Relaxed structures: W2ReO9

A uniaxial stress strained W2ReO9 along [100]. Positive strain is tensile. Indices refer to the conventional cell of the ordered crystal (Cmmm). On the cubic axes of the simpler crystal in which Re and W aren't told apart, [100] is of the type <110>. The atoms and the rest of the lattice relaxed, so that the only stress is the imposed one.

W2ReO9 (Cmmm), -0.75% uniaxial strain along [100], relaxed in PBE (VASP):
{"group": "Cmmm", "cell": {"a": 5.365, "b": 16.294, "c": 3.821}, "sites": [["O", "2d", 0, 0, 0.5], ["O", "4e", 0.25, 0.25, 0], ["O", "4j", 0, 0.3346, 0.5], ["O", "8p", 0.2478, 0.0822, 0], ["Re", "2a", 0, 0, 0], ["W", "4i", 0, 0.3332, 0]]}

W2ReO9 (Cmmm), +0.75% uniaxial strain along [100], relaxed in PBE (VASP):
{"group": "Cmmm", "cell": {"a": 5.446, "b": 16.133, "c": 3.819}, "sites": [["O", "2d", 0, 0, 0.5], ["O", "4e", 0.25, 0.25, 0], ["O", "4j", 0, 0.3347, 0.5], ["O", "8p", 0.2474, 0.0823, 0], ["Re", "2a", 0, 0, 0], ["W", "4i", 0, 0.3332, 0]]}

W2ReO9 (Cmmm), +1.5% uniaxial strain along [100], relaxed in PBE (VASP) (doubtful):
{"group": "Cmmm", "cell": {"a": 5.487, "b": 16.054, "c": 3.818}, "sites": [["O", "2d", 0, 0, 0.5], ["O", "4e", 0.25, 0.25, 0], ["O", "4j", 0, 0.3347, 0.5], ["O", "8p", 0.2472, 0.0823, 0], ["Re", "2a", 0, 0, 0], ["W", "4i", 0, 0.3331, 0]]}

W2ReO9 (Cmmm), +1.5% uniaxial strain along [100], other dimensions held, relaxed in PBE (VASP):
{"group": "Cmmm", "cell": {"a": 5.487, "b": 16.213, "c": 3.82}, "sites": [["O", "2d", 0, 0, 0.5], ["O", "4e", 0.25, 0.25, 0], ["O", "4j", 0, 0.3346, 0.5], ["O", "8p", 0.2473, 0.0823, 0], ["Re", "2a", 0, 0, 0], ["W", "4i", 0, 0.3331, 0]]}
